Relaxed structures: Li4AgInSn2

A uniaxial stress strained Li4AgInSn2 along [11-20]. Positive strain is tensile. Indices refer to the conventional cell of the ordered crystal (R-3m). On the cubic axes of the simpler crystal in which Ag and In aren't told apart, [11-20] is of the type <110>. The atoms and the rest of the lattice relaxed, so that the only stress is the imposed one.

Li4AgInSn2 (R-3m), unstable to distortion according to a learned potential, relaxed in PBE (VASP):
{"group": "R-3m", "cell": {"a": 4.721, "c": 23.161}, "sites": [["Ag", "3a", 0, 0, 0], ["In", "3b", 0, 0, 0.5], ["Li", "6c", 0, 0, 0.1223], ["Li", "6c", 0, 0, 0.3735], ["Sn", "6c", 0, 0, 0.2522]]}

Li4AgInSn2 (R-3m), -1.5% uniaxial strain along [11-20], relaxed in PBE (VASP):
{"group": "C2/m", "cell": {"a": 8.275, "b": 4.651, "c": 8.281, "beta": 111.23}, "sites": [["Ag", "2a", 0, 0, 0], ["In", "2d", 0, 0.5, 0.5], ["Li", "4i", 0.1208, 0, 0.3673], ["Li", "4i", 0.1288, 0.5, 0.8798], ["Sn", "4i", 0.2444, 0.5, 0.2432]]}

Li4AgInSn2 (R-3m), -0.75% uniaxial strain along [11-20], relaxed in PBE (VASP):
{"group": "C2/m", "cell": {"a": 8.22, "b": 4.686, "c": 8.231, "beta": 110.27}, "sites": [["Ag", "2a", 0, 0, 0], ["In", "2d", 0, 0.5, 0.5], ["Li", "4i", 0.1217, 0, 0.3671], ["Li", "4i", 0.1276, 0.5, 0.8797], ["Sn", "4i", 0.2462, 0.5, 0.2433]]}

Li4AgInSn2 (R-3m), +0.75% uniaxial strain along [11-20], relaxed in PBE (VASP):
{"group": "C2/m", "cell": {"a": 8.148, "b": 4.757, "c": 8.154, "beta": 108.85}, "sites": [["Ag", "2a", 0, 0, 0], ["In", "2d", 0, 0.5, 0.5], ["Li", "4i", 0.1228, 0, 0.3671], ["Li", "4i", 0.1258, 0.5, 0.8796], ["Sn", "4i", 0.2489, 0.5, 0.2434]]}

Li4AgInSn2 (R-3m), +1.5% uniaxial strain along [11-20], relaxed in PBE (VASP):
{"group": "C2/m", "cell": {"a": 8.122, "b": 4.792, "c": 8.124, "beta": 108.32}, "sites": [["Ag", "2a", 0, 0, 0], ["In", "2d", 0, 0.5, 0.5], ["Li", "4i", 0.1233, 0, 0.3672], ["Li", "4i", 0.1253, 0.5, 0.8796], ["Sn", "4i", 0.2499, 0.5, 0.2434]]}

Li4AgInSn2 (R-3m), +1.5% uniaxial strain along [11-20], other dimensions held, relaxed in PBE (VASP):
{"group": "C2/m", "cell": {"a": 8.178, "b": 4.792, "c": 8.187, "beta": 109.45}, "sites": [["Ag", "2a", 0, 0, 0], ["In", "2d", 0, 0.5, 0.5], ["Li", "4i", 0.1222, 0, 0.3671], ["Li", "4i", 0.1268, 0.5, 0.8796], ["Sn", "4i", 0.2479, 0.5, 0.2435]]}
